Relaxed structures: TeO2

Hydrostatic pressure was applied to TeO2. The atoms and the lattice relaxed at each pressure.

TeO2 (Fdd2), relaxed in rMS-RPBEl (VASP):
{"group": "Fdd2", "cell": {"a": 8.385, "b": 10.509, "c": 4.825}, "sites": [["O", "16b", 0.1039, 0.3125, 0.5252], ["Te", "8a", 0, 0, 0.0068]]}

TeO2 (Fdd2), at 5 GPa, relaxed in HSE06 (VASP):
{"group": "Fdd2", "cell": {"a": 7.834, "b": 10.264, "c": 4.281}, "sites": [["O", "16b", 0.095, 0.3105, 0.536], ["Te", "8a", 0, 0, 0.9851]]}

TeO2 (Fdd2), at 5 GPa, relaxed in PBEsol (VASP) (doubtful: it relaxed to a cell whose proportions differ from the given one's by over 8%):
{"group": "Fdd2", "cell": {"a": 7.406, "b": 10.515, "c": 4.245}, "sites": [["O", "16b", 0.086, 0.3092, 0.5419], ["Te", "8a", 0, 0, 0.9733]]}

TeO2 (Fdd2), at 5 GPa, relaxed in r2SCAN (VASP):
{"group": "Fdd2", "cell": {"a": 7.828, "b": 10.303, "c": 4.247}, "sites": [["O", "16b", 0.0945, 0.3098, 0.5383], ["Te", "8a", 0, 0, 0.9807]]}

TeO2 (Fdd2), at 5 GPa, relaxed in rMS-RPBEl (VASP):
{"group": "Fdd2", "cell": {"a": 7.844, "b": 10.412, "c": 4.406}, "sites": [["O", "16b", 0.0931, 0.3092, 0.5358], ["Te", "8a", 0, 0, 0.9856]]}

TeO2 (Fdd2), at 10 GPa, relaxed in HSE06 (VASP) (doubtful: two programs disagree under PBEsol):
{"group": "Fdd2", "cell": {"a": 7.571, "b": 10.221, "c": 4.14}, "sites": [["O", "16b", 0.0905, 0.3094, 0.5409], ["Te", "8a", 0, 0, 0.9755]]}

TeO2 (Fdd2), at 10 GPa, relaxed in PBEsol (VASP) (doubtful: two programs disagree under PBEsol):
{"group": "Fdd2", "cell": {"a": 7.228, "b": 10.487, "c": 4.082}, "sites": [["O", "16b", 0.0838, 0.3093, 0.5478], ["Te", "8a", 0, 0, 0.9616]]}

TeO2 (Fdd2), at 10 GPa, relaxed in r2SCAN (VASP) (doubtful: two programs disagree under PBEsol):
{"group": "Fdd2", "cell": {"a": 7.59, "b": 10.254, "c": 4.119}, "sites": [["O", "16b", 0.0906, 0.3089, 0.5428], ["Te", "8a", 0, 0, 0.9717]]}

TeO2 (Fdd2), at 10 GPa, relaxed in rMS-RPBEl (VASP):
{"group": "Fdd2", "cell": {"a": 7.539, "b": 10.373, "c": 4.22}, "sites": [["O", "16b", 0.0882, 0.3084, 0.5421], ["Te", "8a", 0, 0, 0.9729]]}

TeO2 (Fdd2), at 15 GPa, relaxed in HSE06 (VASP) (doubtful: two programs disagree under PBEsol):
{"group": "Fdd2", "cell": {"a": 7.381, "b": 10.19, "c": 4.041}, "sites": [["O", "16b", 0.0876, 0.3089, 0.5447], ["Te", "8a", 0, 0, 0.9678]]}

TeO2 (Fdd2), at 15 GPa, relaxed in PBEsol (VASP) (doubtful: two programs disagree under PBEsol):
{"group": "Fdd2", "cell": {"a": 7.1, "b": 10.456, "c": 3.972}, "sites": [["O", "16b", 0.0824, 0.3095, 0.5522], ["Te", "8a", 0, 0, 0.9528]]}

TeO2 (Fdd2), at 15 GPa, relaxed in r2SCAN (VASP) (doubtful: two programs disagree under PBEsol):
{"group": "Fdd2", "cell": {"a": 7.402, "b": 10.22, "c": 4.031}, "sites": [["O", "16b", 0.0878, 0.3084, 0.5464], ["Te", "8a", 0, 0, 0.9644]]}

TeO2 (Fdd2), at 15 GPa, relaxed in rMS-RPBEl (VASP):
{"group": "Fdd2", "cell": {"a": 7.333, "b": 10.35, "c": 4.092}, "sites": [["O", "16b", 0.0855, 0.3083, 0.5471], ["Te", "8a", 0, 0, 0.963]]}
